Computed properties of AgLaNCl (R3m)

This crystal was derived from CuBiNCl (R3m; itself made from PbS by substitution) by replacing Cu by Ag, then replacing Bi by La.

How was it computed?
The geometry is from rev-vdW-DF2 (VASP, 520 eV cutoff) under symmetry constraints. Single-point runs followed with the hybrid HSE06@PBE (GPAW), r2SCAN (VASP) and all-electron LDA (VWN) (FLEUR).

Computing times, on virtual CPUs of a shared server
Method | k-points | One run
rev-vdW-DF2 (VASP) | 9×9×9 | not given
LDA (VWN) (FLEUR) | 9×9×9 | 3.9 min on 2 CPUs
r2SCAN (VASP) | 9×9×9 | not given
HSE06@PBE (GPAW) | 5×5×5 | not given
One run is the wall time to compute the 4-atom cell from scratch, at fixed geometry with those k-points, plus any analysis of its bands, orbitals and charges, which differs between methods.

A machine-learned potential finds that this structure, once disturbed, distorts and gains at least 19 meV per atom. The HSE06@PBE k-mesh misses a band edge, which was reached by a step of 0.14 eV along the rev-vdW-DF2 bands. In r2SCAN and LDA (VWN), the valence edge lies off the points of symmetry and was only roughly located, which at times puts the hole mass 10% or more off.

Where are the atoms?
The crystal is trigonal (R3m). Its primitive cell in extended XYZ format, in Å:
4
Lattice="-3.8585 0 0 1.9293 -3.3416 0 1.9293 1.1139 6.2975" pbc="T T T"
N 0 0 4.832
Cl 0 -2.228 1.533
Ag 1.929 -1.114 3.601
La 0 -2.228 5.778

What does the calculation predict?
Band gap (eV): rev-vdW-DF2 gives 1.51, HSE06@PBE gives 2.70, r2SCAN gives 1.95, LDA (VWN) gives 1.42
Formation energy (eV/atom): rev-vdW-DF2 gives −1.081
Volume per atom (Å³): rev-vdW-DF2 gives 20.30
Harmonic-mean electron mass (m_e): r2SCAN gives 0.384, LDA (VWN) gives 0.371
Harmonic-mean hole mass (m_e): r2SCAN gives 1.24, LDA (VWN) gives 1.14

In rev-vdW-DF2 the gap is indirect.